Computed properties of Ba2O3 (I41md)

Ba2O3 was built from Ba2S3 (I41md) by replacing S by O.

The geometry is from PBE (VASP, 520 eV cutoff) under symmetry constraints. Single-point runs followed with the hybrid HSE06@PBE (GPAW). Values from the machine-learned potential MACE-MPA-0 and r2SCAN (VASP) follow a separate relaxation.

Computing times, on virtual CPUs of a shared server
Method | k-points | One run
PBE (VASP) | 5×5×5 | not given
r2SCAN (VASP) | 5×5×5 | not given
HSE06@PBE (GPAW) | 3×3×3 | 4.3 min on 4 CPUs
MACE-MPA-0 | n/a | under 1 s on 1 CPU
One run is the wall time to compute the 10-atom cell from scratch, at fixed geometry with those k-points, plus any analysis of its bands, orbitals and charges, which differs between methods.

In PBE, the conduction edge lies off the points of symmetry and was only roughly located, which at times puts the electron mass 10% or more off.

The crystal is tetragonal (I41md). Its primitive cell in POSCAR format:
Ba2O3
1.0
-5.4698 0 0
0 5.4698 0
2.7349 -2.7349 -6.6037
O Ba
6 4
Direct
0.4805 0.3439 0.6878
0.0939 0.4573 0.1878
0.0939 0.7305 0.1878
0.2073 0.3439 0.6878
0.5141 0.0141 0.0281
0.7641 0.7641 0.5281
0.5414 0.5414 0.0828
0.2914 0.7914 0.5828
0.9695 0.9695 0.939
0.7195 0.2195 0.439

Property | Method and value
Band gap (eV) | PBE gives 2.96, HSE06@PBE gives 4.79, r2SCAN gives 3.42
Formation energy (eV/atom) | PBE gives −2.058, MACE-MPA-0 gives −2.188, r2SCAN gives −2.274
Volume per atom (Å³) | PBE gives 19.76, MACE-MPA-0 gives 19.55, r2SCAN gives 19.23
Mean static permittivity | PBE gives 21.5
Bulk modulus (GPa) | PBE gives 55, MACE-MPA-0 gives 57
Harmonic-mean electron mass (m_e) | PBE gives 1.342, r2SCAN gives 1.374
Mean electronic permittivity | PBE gives 4.00
Shear modulus (GPa) | PBE gives 23, MACE-MPA-0 gives 17

In PBE the gap is indirect; the valence edge is mainly O p.

At 0 K, PBE finds no imaginary vibration at the zone centre.